Crystal record: Fe9Ga2Ge (I4/mmm)

Fe9Ga2Ge was derived from Fe9Ga2Al (I4/mmm; itself made from Fe3Ga by substitution) by replacing Al by Ge.

Structure relaxed by PBE in the program GPAW. Relaxed separately: the machine-learned potential PET-OMat-S.

Computing times, on virtual CPUs of a shared server
Method | k-points | One run
PBE (GPAW) | 8×8×8 | 15 min on 8 CPUs
PET-OMat-S | n/a | under 1 s on 1 CPU
One run is the wall time to compute the 12-atom cell from scratch, at fixed geometry with those k-points, plus any analysis of its bands, orbitals and charges, which differs between methods.

The density of states is a broadened average over interpolated bands, and can be 20% or more from the value at the Fermi level itself. The spins were started parallel, and another order may lie lower.

data_Fe9Ga2Ge
_symmetry_space_group_name_H-M 'I4/mmm'
_symmetry_Int_Tables_number 139
_cell_length_a 4.121
_cell_length_b 4.121
_cell_length_c 16.968
_cell_angle_alpha 90
_cell_angle_beta 90
_cell_angle_gamma 90
loop_
_atom_site_label
_atom_site_fract_x
_atom_site_fract_y
_atom_site_fract_z
Ge1 0 0 0.5
Fe1 0 0 0.3335
Fe2 0 0.5 0.082
Fe3 0 0.5 0.25
Fe4 0 0 0
Ga1 0 0 0.1659

At 0 K, PET-OMat-S finds no imaginary vibration in a supercell of 48 atoms.

Property | PBE | PET-OMat-S
Formation energy (eV/atom) | −0.092 | −0.088
Spin moment per atom (μB) | 1.52 | n/a
Volume per atom (Å³) | 12.00 | 11.76
Bulk modulus (GPa) | n/a | 113
Density of states within 0.4 eV of E_F (states/eV per atom) | 0.92 | n/a

It has no band gap in PBE, and the states at the Fermi level are mainly Fe d.